Relaxed structures: Ta4WTi2C7

Biaxial strain was applied to Ta4WTi2C7 in the (001) plane. Positive strain is tensile. Indices refer to the conventional cell of the ordered crystal (Cm). The atoms and the rest of the lattice relaxed, so that the only stress is the imposed one.

Ta4WTi2C7 (Cm), relaxed in PBE (VASP):
{"group": "Cm", "cell": {"a": 13.662, "b": 3.129, "c": 7.659, "beta": 111.98}, "sites": [["C", "2a", 0.0014, 0, 0.5047], ["C", "2a", 0.0701, 0.5, 0.2104], ["C", "2a", 0.1422, 0, 0.9276], ["C", "2a", 0.2148, 0.5, 0.6426], ["C", "2a", 0.2856, 0, 0.3606], ["C", "2a", 0.3575, 0.5, 0.0706], ["C", "2a", 0.4298, 0, 0.7854], ["Ta", "2a", 0.14, 0, 0.433], ["Ta", "2a", 0.2113, 0.5, 0.1418], ["Ta", "2a", 0.2866, 0, 0.854], ["Ta", "2a", 0.4291, 0, 0.2857], ["Ti", "2a", 0.0689, 0.5, 0.7171], ["Ti", "2a", 0.4989, 0.5, 0.9946], ["W", "2a", 0.3638, 0.5, 0.5719]]}

Ta4WTi2C7 (Cm), -0.8% biaxial strain in the (001) plane, relaxed in r2SCAN (VASP):
{"group": "Cm", "cell": {"a": 13.532, "b": 3.097, "c": 7.669, "beta": 111.77}, "sites": [["C", "2a", 0.0015, 0, 0.5044], ["C", "2a", 0.0702, 0.5, 0.2107], ["C", "2a", 0.1422, 0, 0.9278], ["C", "2a", 0.2147, 0.5, 0.643], ["C", "2a", 0.2854, 0, 0.36], ["C", "2a", 0.3576, 0.5, 0.0704], ["C", "2a", 0.4299, 0, 0.7856], ["Ta", "2a", 0.1405, 0, 0.4337], ["Ta", "2a", 0.2116, 0.5, 0.142], ["Ta", "2a", 0.2866, 0, 0.8536], ["Ta", "2a", 0.4289, 0, 0.2859], ["Ti", "2a", 0.0685, 0.5, 0.7169], ["Ti", "2a", 0.4989, 0.5, 0.9949], ["W", "2a", 0.3634, 0.5, 0.571]]}

Ta4WTi2C7 (Cm), -0.8% biaxial strain in the (001) plane, relaxed in PBE (VASP):
{"group": "Cm", "cell": {"a": 13.553, "b": 3.104, "c": 7.687, "beta": 111.77}, "sites": [["C", "2a", 0.0013, 0, 0.5048], ["C", "2a", 0.07, 0.5, 0.2104], ["C", "2a", 0.1419, 0, 0.9272], ["C", "2a", 0.2147, 0.5, 0.6429], ["C", "2a", 0.2856, 0, 0.3604], ["C", "2a", 0.3577, 0.5, 0.0705], ["C", "2a", 0.4301, 0, 0.7855], ["Ta", "2a", 0.1407, 0, 0.433], ["Ta", "2a", 0.2114, 0.5, 0.1413], ["Ta", "2a", 0.2865, 0, 0.8543], ["Ta", "2a", 0.429, 0, 0.2856], ["Ti", "2a", 0.0691, 0.5, 0.717], ["Ti", "2a", 0.4989, 0.5, 0.9947], ["W", "2a", 0.3631, 0.5, 0.5724]]}

Ta4WTi2C7 (Cm), -1.6% biaxial strain in the (001) plane, relaxed in r2SCAN (VASP):
{"group": "Cm", "cell": {"a": 13.423, "b": 3.072, "c": 7.697, "beta": 111.56}, "sites": [["C", "2a", 0.0014, 0, 0.5045], ["C", "2a", 0.0701, 0.5, 0.2107], ["C", "2a", 0.1419, 0, 0.9275], ["C", "2a", 0.2145, 0.5, 0.6433], ["C", "2a", 0.2855, 0, 0.3598], ["C", "2a", 0.3578, 0.5, 0.0703], ["C", "2a", 0.4302, 0, 0.7857], ["Ta", "2a", 0.1413, 0, 0.4336], ["Ta", "2a", 0.2116, 0.5, 0.1415], ["Ta", "2a", 0.2865, 0, 0.8538], ["Ta", "2a", 0.4289, 0, 0.2858], ["Ti", "2a", 0.0688, 0.5, 0.7169], ["Ti", "2a", 0.4989, 0.5, 0.995], ["W", "2a", 0.3626, 0.5, 0.5716]]}

Ta4WTi2C7 (Cm), -1.6% biaxial strain in the (001) plane, relaxed in PBE (VASP):
{"group": "Cm", "cell": {"a": 13.444, "b": 3.079, "c": 7.717, "beta": 111.58}, "sites": [["C", "2a", 0.0011, 0, 0.5048], ["C", "2a", 0.07, 0.5, 0.2103], ["C", "2a", 0.1415, 0, 0.9269], ["C", "2a", 0.2144, 0.5, 0.6432], ["C", "2a", 0.2857, 0, 0.3603], ["C", "2a", 0.3579, 0.5, 0.0704], ["C", "2a", 0.4303, 0, 0.7856], ["Ta", "2a", 0.1414, 0, 0.4329], ["Ta", "2a", 0.2114, 0.5, 0.1409], ["Ta", "2a", 0.2864, 0, 0.8545], ["Ta", "2a", 0.429, 0, 0.2855], ["Ti", "2a", 0.0694, 0.5, 0.717], ["Ti", "2a", 0.4989, 0.5, 0.9948], ["W", "2a", 0.3625, 0.5, 0.5729]]}

Ta4WTi2C7 (Cm), -2.4% biaxial strain in the (001) plane, relaxed in r2SCAN (VASP):
{"group": "Cm", "cell": {"a": 13.314, "b": 3.047, "c": 7.728, "beta": 111.36}, "sites": [["C", "2a", 0.0012, 0, 0.5045], ["C", "2a", 0.0701, 0.5, 0.2106], ["C", "2a", 0.1415, 0, 0.9271], ["C", "2a", 0.2142, 0.5, 0.6437], ["C", "2a", 0.2856, 0, 0.3597], ["C", "2a", 0.358, 0.5, 0.0701], ["C", "2a", 0.4304, 0, 0.7858], ["Ta", "2a", 0.142, 0, 0.4335], ["Ta", "2a", 0.2117, 0.5, 0.141], ["Ta", "2a", 0.2864, 0, 0.8541], ["Ta", "2a", 0.4288, 0, 0.2855], ["Ti", "2a", 0.0692, 0.5, 0.7169], ["Ti", "2a", 0.4989, 0.5, 0.9951], ["W", "2a", 0.3619, 0.5, 0.5723]]}

Ta4WTi2C7 (Cm), -2.4% biaxial strain in the (001) plane, relaxed in PBE (VASP):
{"group": "Cm", "cell": {"a": 13.334, "b": 3.054, "c": 7.749, "beta": 111.39}, "sites": [["C", "2a", 0.001, 0, 0.5049], ["C", "2a", 0.0699, 0.5, 0.2102], ["C", "2a", 0.1412, 0, 0.9265], ["C", "2a", 0.2142, 0.5, 0.6435], ["C", "2a", 0.2858, 0, 0.3601], ["C", "2a", 0.3581, 0.5, 0.0702], ["C", "2a", 0.4305, 0, 0.7857], ["Ta", "2a", 0.1419, 0, 0.4329], ["Ta", "2a", 0.2115, 0.5, 0.1404], ["Ta", "2a", 0.2863, 0, 0.8548], ["Ta", "2a", 0.4289, 0, 0.2852], ["Ti", "2a", 0.0697, 0.5, 0.717], ["Ti", "2a", 0.4989, 0.5, 0.9949], ["W", "2a", 0.362, 0.5, 0.5734]]}

Ta4WTi2C7 (Cm), -2.4% biaxial strain in the (001) plane, other dimensions held, relaxed in r2SCAN (VASP):
{"group": "Cm", "cell": {"a": 13.314, "b": 3.047, "c": 7.618, "beta": 111.5}, "sites": [["C", "2a", 0.0015, 0, 0.5052], ["C", "2a", 0.0699, 0.5, 0.21], ["C", "2a", 0.1415, 0, 0.9267], ["C", "2a", 0.2141, 0.5, 0.6434], ["C", "2a", 0.2854, 0, 0.3597], ["C", "2a", 0.3581, 0.5, 0.0703], ["C", "2a", 0.4307, 0, 0.7864], ["Ta", "2a", 0.1415, 0, 0.4329], ["Ta", "2a", 0.2118, 0.5, 0.1412], ["Ta", "2a", 0.2866, 0, 0.854], ["Ta", "2a", 0.4289, 0, 0.2862], ["Ti", "2a", 0.0692, 0.5, 0.7167], ["Ti", "2a", 0.499, 0.5, 0.9952], ["W", "2a", 0.362, 0.5, 0.5722]]}

Ta4WTi2C7 (Cm), -2.4% biaxial strain in the (001) plane, other dimensions held, relaxed in PBE (VASP):
{"group": "Cm", "cell": {"a": 13.334, "b": 3.054, "c": 7.634, "beta": 111.5}, "sites": [["C", "2a", 0.0013, 0, 0.5055], ["C", "2a", 0.0697, 0.5, 0.2096], ["C", "2a", 0.1412, 0, 0.9262], ["C", "2a", 0.2141, 0.5, 0.6432], ["C", "2a", 0.2857, 0, 0.3602], ["C", "2a", 0.3582, 0.5, 0.0704], ["C", "2a", 0.4308, 0, 0.7863], ["Ta", "2a", 0.1414, 0, 0.4323], ["Ta", "2a", 0.2116, 0.5, 0.1406], ["Ta", "2a", 0.2864, 0, 0.8547], ["Ta", "2a", 0.429, 0, 0.2859], ["Ti", "2a", 0.0697, 0.5, 0.7168], ["Ti", "2a", 0.499, 0.5, 0.995], ["W", "2a", 0.3619, 0.5, 0.5734]]}
